Trigonal SbTaC2 from first principles

This crystal was built from BiVC2 (P3m1; itself made from SiC by substitution) by replacing V by Ta, then replacing Bi by Sb.

We optimised the atoms and lattice with plane-wave PBE in VASP, keeping the symmetry. For comparison we relaxed it with the machine-learned potential PET-MAD-S 1.6.

Computing times, on virtual CPUs of a shared server
Method | k-points | One run
PBE (VASP) | 11×11×3 | 1.7 min on 1 CPU
r2SCAN (VASP) | 11×11×3 | 6.5 min on 1 CPU
PET-MAD-S 1.6 | n/a | under 1 s on 1 CPU
One run is the wall time to compute the 8-atom cell from scratch, at fixed geometry with those k-points, plus any analysis of its bands, orbitals and charges, which differs between methods.

A machine-learned potential finds that this structure, once disturbed, distorts and gains at least 44 meV per atom. The density of states is a broadened average over interpolated bands, and can be 20% or more from the value at the Fermi level itself. The formation energy's elemental references include diamond-cubic C.

The crystal is trigonal (P3m1). Its primitive cell in POSCAR format:
SbTaC2
1.0
3.5778 0 0
-1.7889 3.0985 0
0 0 12.4164
C Ta Sb
4 2 2
Direct
0 0 0.7933
0.6667 0.3333 0.2193
0.3333 0.6667 0.4075
0.3333 0.6667 0.0356
0.6667 0.3333 0.3938
0.3333 0.6667 0.2192
0 0 0.971
0.3333 0.6667 0.7123

At 0 K, PET-MAD-S 1.6 finds it unstable against strain. In PBE it is unstable against its elements.

Property | PBE | PET-MAD-S 1.6
Formation energy (eV/atom) | 0.569 | 0.519
Volume per atom (Å³) | 17.21 | 17.04
Density of states at E_F (states/eV per atom) | 0.44 | n/a

It has no band gap in PBE, and the states at the Fermi level are mainly Ta d.